Computed properties of ZnLaYO4 (I4mm)

ZnLaYO4 was built from MgLaLuO4 (I4mm; itself made from MgLa2O4 by substitution) by replacing Lu by Y, then replacing Mg by Zn.

The geometry is from PBE (VASP, 520 eV cutoff) under symmetry constraints. Values from the machine-learned potential SevenNet-0 follow a separate relaxation.

Computing times, on virtual CPUs of a shared server
Method | k-points | One run
PBE (VASP) | 10×10×10 | 2.3 min on 2 CPUs
SevenNet-0 | n/a | under 1 s on 1 CPU
One run is the wall time to compute the 7-atom cell from scratch, at fixed geometry with those k-points, plus any analysis of its bands, orbitals and charges, which differs between methods.

A machine-learned potential finds that this structure, once disturbed, distorts and gains at least 133 meV per atom.

Property | PBE | SevenNet-0
Band gap (eV) | 0.74 | n/a
Formation energy (eV/atom) | −2.701 | n/a
Volume per atom (Å³) | 13.44 | 13.48
Harmonic-mean electron mass (m_e) | 0.587 | n/a
Harmonic-mean hole mass (m_e) | 0.71 | n/a

In PBE the gap is indirect; the valence edge is mainly O p and Zn d; the conduction edge is mainly La d and Y d.

At 0 K, SevenNet-0 finds it unstable, with imaginary vibration at the zone centre (down to 136i cm⁻¹).

data_ZnLaYO4
_symmetry_space_group_name_H-M 'I4mm'
_symmetry_Int_Tables_number 107
_cell_length_a 3.906
_cell_length_b 3.906
_cell_length_c 12.336
_cell_angle_alpha 90
_cell_angle_beta 90
_cell_angle_gamma 90
loop_
_atom_site_label
_atom_site_fract_x
_atom_site_fract_y
_atom_site_fract_z
O1 0 0.5 0.4922
O2 0 0 0.1908
O3 0 0 0.8193
Zn1 0 0 0.9962
La1 0 0 0.6415
Y1 0 0 0.3678

Zn has 6 O at 1.95 to 2.40 Å.